Relaxed structures: Hf5NbN6

In Hf5NbN6, one Hf atom in 20 (site 2 of 2) was replaced by Ti or V. All runs used one cell of 48 atoms, in which the atoms and the lattice relaxed.

Ti substituting for Hf (site 2 of 2) in Hf5NbN6 (R32), 1 in 20, relaxed in r2SCAN:
{"group": "R3", "cell": {"a": 10.773, "c": 16.288}, "sites": [["Hf", "3a", 0, 0, 0.666], ["Hf", "9b", 0, 0.1669, 0.4992], ["Hf", "9b", 0.0001, 0.6675, 0.5], ["Hf", "9b", 0.0009, 0.166, 0.1674], ["Hf", "9b", 0.1667, 0.3335, 0.6671], ["Hf", "9b", 0.1671, 0.4996, 0.5001], ["Hf", "9b", 0.1676, 0.8318, 0.9998], ["N", "9b", 0.0001, 0.8334, 0.0833], ["N", "9b", 0.0004, 0.3342, 0.083], ["N", "9b", 0.0004, 0.8338, 0.917], ["N", "9b", 0.0005, 0.3327, 0.2503], ["N", "9b", 0.0006, 0.8355, 0.2511], ["N", "9b", 0.0008, 0.8359, 0.4156], ["N", "9b", 0.1665, 0.6672, 0.4164], ["N", "9b", 0.1667, 0.6673, 0.25], ["Nb", "3a", 0, 0, 0.0004], ["Nb", "9b", 0.0025, 0.5018, 0.9997], ["Ti", "3a", 0, 0, 0.3342]]}

Ti substituting for Hf (site 2 of 2) in Hf5NbN6 (R32), 1 in 20, relaxed in PBEsol:
{"group": "R3", "cell": {"a": 10.717, "c": 16.166}, "sites": [["Hf", "3a", 0, 0, 0.6661], ["Hf", "9b", 0, 0.1666, 0.4992], ["Hf", "9b", 0.0005, 0.1661, 0.1674], ["Hf", "9b", 0.0006, 0.6668, 0.1666], ["Hf", "9b", 0.1667, 0.3334, 0.667], ["Hf", "9b", 0.1669, 0.4997, 0.5], ["Hf", "9b", 0.1677, 0.832, 0.9999], ["N", "9b", 0.0002, 0.834, 0.083], ["N", "9b", 0.0003, 0.3347, 0.0828], ["N", "9b", 0.0004, 0.8342, 0.9172], ["N", "9b", 0.0005, 0.3349, 0.9172], ["N", "9b", 0.0011, 0.836, 0.2515], ["N", "9b", 0.0012, 0.8362, 0.4152], ["N", "9b", 0.1665, 0.6678, 0.4161], ["N", "9b", 0.1666, 0.6679, 0.2503], ["Nb", "3a", 0, 0, 0.0004], ["Nb", "9b", 0.0024, 0.5016, 0.9998], ["Ti", "3a", 0, 0, 0.334]]}

V substituting for Hf (site 2 of 2) in Hf5NbN6 (R32), 1 in 20, relaxed in r2SCAN:
{"group": "R3", "cell": {"a": 10.746, "c": 16.323}, "sites": [["Hf", "3a", 0, 0, 0.6661], ["Hf", "9b", 0.0001, 0.6663, 0.1666], ["Hf", "9b", 0.0002, 0.1665, 0.4995], ["Hf", "9b", 0.0006, 0.1656, 0.167], ["Hf", "9b", 0.1666, 0.4993, 0.5001], ["Hf", "9b", 0.1666, 0.8331, 0.6669], ["Hf", "9b", 0.1685, 0.8309, 0.0001], ["N", "9b", 0.0004, 0.3317, 0.2504], ["N", "9b", 0.0006, 0.8328, 0.0829], ["N", "9b", 0.0007, 0.8375, 0.2512], ["N", "9b", 0.0008, 0.8339, 0.917], ["N", "9b", 0.0009, 0.8376, 0.4157], ["N", "9b", 0.001, 0.3323, 0.4161], ["N", "9b", 0.1663, 0.668, 0.2505], ["N", "9b", 0.1665, 0.6679, 0.4162], ["Nb", "3a", 0, 0, 0.0009], ["Nb", "9b", 0.0048, 0.5031, 0.9995], ["V", "3a", 0, 0, 0.3342]]}

V substituting for Hf (site 2 of 2) in Hf5NbN6 (R32), 1 in 20, relaxed in PBEsol:
{"group": "R3", "cell": {"a": 10.69, "c": 16.197}, "sites": [["Hf", "3a", 0, 0, 0.6661], ["Hf", "9b", 0.0001, 0.1663, 0.4995], ["Hf", "9b", 0.0002, 0.6667, 0.1666], ["Hf", "9b", 0.0004, 0.1658, 0.167], ["Hf", "9b", 0.1665, 0.4995, 0.5001], ["Hf", "9b", 0.1666, 0.833, 0.6668], ["Hf", "9b", 0.1686, 0.8312, 0.0001], ["N", "9b", 0.0006, 0.8336, 0.0827], ["N", "9b", 0.0007, 0.8343, 0.9172], ["N", "9b", 0.0009, 0.3356, 0.0826], ["N", "9b", 0.001, 0.3321, 0.2507], ["N", "9b", 0.0013, 0.8384, 0.2518], ["N", "9b", 0.0014, 0.8384, 0.415], ["N", "9b", 0.1663, 0.6685, 0.2506], ["N", "9b", 0.1664, 0.6685, 0.416], ["Nb", "3a", 0, 0, 0.0009], ["Nb", "9b", 0.0044, 0.5026, 0.9996], ["V", "3a", 0, 0, 0.3339]]}
